Relaxed structures: LiSn

Films of LiSn with (001) faces were cut to different thicknesses. Each has the bulk's composition, and bare surfaces. The in-plane lattice was held at the bulk's, and all atoms relaxed.

LiSn (I41/amd), relaxed in r2SCAN (our DFT code):
{"group": "I4_1/amd", "origin": 2, "cell": {"a": 4.433, "c": 25.72}, "sites": [["Li", "4a", 0, 0.25, 0.875], ["Li", "8e", 0, 0.25, 0.0373], ["Sn", "4b", 0, 0.25, 0.375], ["Sn", "8e", 0, 0.25, 0.2042]]}

LiSn (I41/amd), relaxed in PBEsol (our DFT code):
{"group": "I4_1/amd", "origin": 2, "cell": {"a": 4.385, "c": 25.626}, "sites": [["Li", "4b", 0, 0.25, 0.375], ["Li", "8e", 0, 0.25, 0.2116], ["Sn", "4a", 0, 0.25, 0.875], ["Sn", "8e", 0, 0.25, 0.0446]]}

LiSn (I41/amd), relaxed in optB88-vdW (SIESTA):
{"group": "I4_1/amd", "origin": 2, "cell": {"a": 4.465, "c": 26.337}, "sites": [["Li", "4a", 0, 0.25, 0.875], ["Li", "8e", 0, 0.25, 0.0381], ["Sn", "4b", 0, 0.25, 0.375], ["Sn", "8e", 0, 0.25, 0.2049]]}

The (001) surface of LiSn (I41/amd), 4.3 Å film, relaxed in r2SCAN (our DFT code):
4
Lattice="4.4329 0 0 0 4.4329 0 0 0 15.2878" pbc="T T F"
Li 0 0 6.493
Sn 2.216 2.216 6.711
Sn 0 2.216 8.577
Li 2.216 0 8.795

The (001) surface of LiSn (I41/amd), 4.3 Å film, relaxed in PBEsol (our DFT code):
4
Lattice="4.3848 0 0 0 4.3848 0 0 0 15.2878" pbc="T T F"
Li 0 0 6.499
Sn 2.192 2.192 6.698
Sn 0 2.192 8.59
Li 2.192 0 8.788

The (001) surface of LiSn (I41/amd), 4.3 Å film, relaxed in optB88-vdW (SIESTA):
4
Lattice="4.4648 0 0 0 4.4648 0 0 0 15.2878" pbc="T T F"
Li 0 0 6.49
Sn 2.232 2.232 6.641
Sn 0 2.232 8.647
Li 2.232 0 8.798

The (001) surface of LiSn (I41/amd), 10.7 Å film, relaxed in r2SCAN (our DFT code):
10
Lattice="4.4329 0 0 0 4.4329 0 0 0 21.6956" pbc="T T F"
Li 0 0 6.507
Sn 2.216 2.216 6.571
Li 2.216 0 8.589
Sn 0 2.216 8.609
Li 0 0 10.848
Sn 2.216 2.216 10.848
Sn 2.216 0 13.087
Li 0 2.216 13.107
Sn 2.216 2.216 15.125
Li 0 0 15.188

The (001) surface of LiSn (I41/amd), 10.7 Å film, relaxed in PBEsol (our DFT code):
10
Lattice="4.3848 0 0 0 4.3848 0 0 0 21.6956" pbc="T T F"
Li 0 0 6.495
Sn 2.192 2.192 6.553
Li 2.192 0 8.604
Sn 0 2.192 8.613
Li 0 0 10.848
Sn 2.192 2.192 10.848
Sn 2.192 0 13.083
Li 0 2.192 13.092
Sn 2.192 2.192 15.143
Li 0 0 15.2

The (001) surface of LiSn (I41/amd), 10.7 Å film, relaxed in optB88-vdW (SIESTA):
10
Lattice="4.4648 0 0 0 4.4648 0 0 0 21.6956" pbc="T T F"
Li 0 0 6.392
Sn 2.232 2.232 6.417
Li 2.232 0 8.533
Sn 0 2.232 8.551
Li 0 0 10.848
Sn 2.232 2.232 10.848
Sn 2.232 0 13.144
Li 0 2.232 13.163
Li 0 0 15.304
Sn 2.232 2.232 15.278

The (001) surface of LiSn (I41/amd), 17.1 Å film, relaxed in r2SCAN (our DFT code):
16
Lattice="4.4329 0 0 0 4.4329 0 0 0 28.1033" pbc="T T F"
Li 0 0 6.383
Sn 2.216 2.216 6.431
Li 2.216 0 8.494
Sn 0 2.216 8.459
Li 0 0 10.696
Sn 2.216 2.216 10.802
Sn 2.216 0 12.816
Li 0 2.216 13.046
Li 0 0 15.057
Sn 2.216 2.216 15.287
Sn 2.216 0 17.301
Li 0 2.216 17.407
Sn 0 0 19.644
Li 2.216 2.216 19.61
Sn 2.216 0 21.673
Li 0 2.216 21.72

The (001) surface of LiSn (I41/amd), 17.1 Å film, relaxed in PBEsol (our DFT code):
16
Lattice="4.3848 0 0 0 4.3848 0 0 0 28.1033" pbc="T T F"
Li 0 0 6.42
Sn 2.192 2.192 6.453
Li 2.192 0 8.536
Sn 0 2.192 8.51
Li 0 0 10.72
Sn 2.192 2.192 10.809
Sn 2.192 0 12.867
Li 0 2.192 13.027
Li 0 0 15.076
Sn 2.192 2.192 15.237
Sn 2.192 0 17.295
Li 0 2.192 17.383
Sn 0 0 19.594
Li 2.192 2.192 19.567
Sn 2.192 0 21.65
Li 0 2.192 21.684

The (001) surface of LiSn (I41/amd), 17.1 Å film, relaxed in optB88-vdW (SIESTA):
16
Lattice="4.4648 0 0 0 4.4648 0 0 0 28.1033" pbc="T T F"
Li 0 0 6.198
Sn 2.232 2.232 6.214
Sn 0 2.232 8.339
Li 2.232 0 8.357
Li 0 0 10.61
Sn 2.232 2.232 10.716
Sn 2.232 0 12.826
Li 0 2.232 12.986
Li 0 0 15.117
Sn 2.232 2.232 15.278
Sn 2.232 0 17.387
Li 0 2.232 17.494
Li 2.232 2.232 19.747
Sn 0 0 19.764
Sn 2.232 0 21.89
Li 0 2.232 21.906
